Computed properties of Ti5Ni4Pt (P4/mmm)

Ti5Ni4Pt was derived from Ti5Co4Pt (P4/mmm) by replacing Co by Ni.

How was it computed?
r2SCAN: meta-GGA DFT, gave the structure
PBEsol: plane-wave DFT, relaxed for itself
PET-OMat-S: machine-learned potential, relaxed for itself

Computing times, on virtual CPUs of a shared AMD EPYC server
Method | k-points | One run
r2SCAN | 11×11×2 | 45 s on 1 CPU
PBEsol | 11×11×2 | 36 s on 1 CPU
r2SCAN+rVV10 | 11×11×2 | 33 s on 1 CPU
PET-OMat-S | n/a | under 1 s on 1 CPU
One run is the wall time to compute the 10-atom cell from scratch, at fixed geometry with those k-points, plus any analysis of its bands, orbitals and charges, which differs between methods.

A machine-learned potential finds that this structure, once disturbed, distorts and gains at least 21 meV per atom. The properties listed below are for a state with no moment on Ni. The density of states is a broadened average over interpolated bands, and can be 20% or more from the value at the Fermi level itself.

Where are the atoms?
The crystal is tetragonal (P4/mmm). Its primitive cell in fractional coordinates:
a, b, c = 2.886, 2.886, 16.5 Å; α, β, γ = 90°, 90°, 90°
Ti 0 0 0
Ti 0 0 0.1931
Ti 0 0 0.8069
Ti 0 0 0.3865
Ti 0 0 0.6135
Ni 0.5 0.5 0.1032
Ni 0.5 0.5 0.8968
Ni 0.5 0.5 0.282
Ni 0.5 0.5 0.718
Pt 0.5 0.5 0.5

What does the calculation predict?
Formation energy (eV/atom): r2SCAN gives −0.453, PBEsol gives −0.468, PET-OMat-S gives −0.455
Volume per atom (Å³): r2SCAN gives 13.75, PBEsol gives 13.47, PET-OMat-S gives 13.96
Bulk modulus (GPa): PBEsol gives 173, PET-OMat-S gives 151
Density of states at E_F (states/eV per atom): r2SCAN gives 1.18, PBEsol gives 1.25

It has no band gap in r2SCAN, and the states at the Fermi level are mainly Ti d and Ni d. The hybrid HSE12 in a DFT program has no result, as its electronic state failed the program's own checks. The hybrid HSE06 in a DFT program has no result, as its electronic state failed the program's own checks.

What is known of its stability?
At 0 K, PBEsol finds no imaginary vibration at the zone centre, though PET-OMat-S finds it unstable, with imaginary vibration in a supercell of 40 atoms (down to 40i cm⁻¹).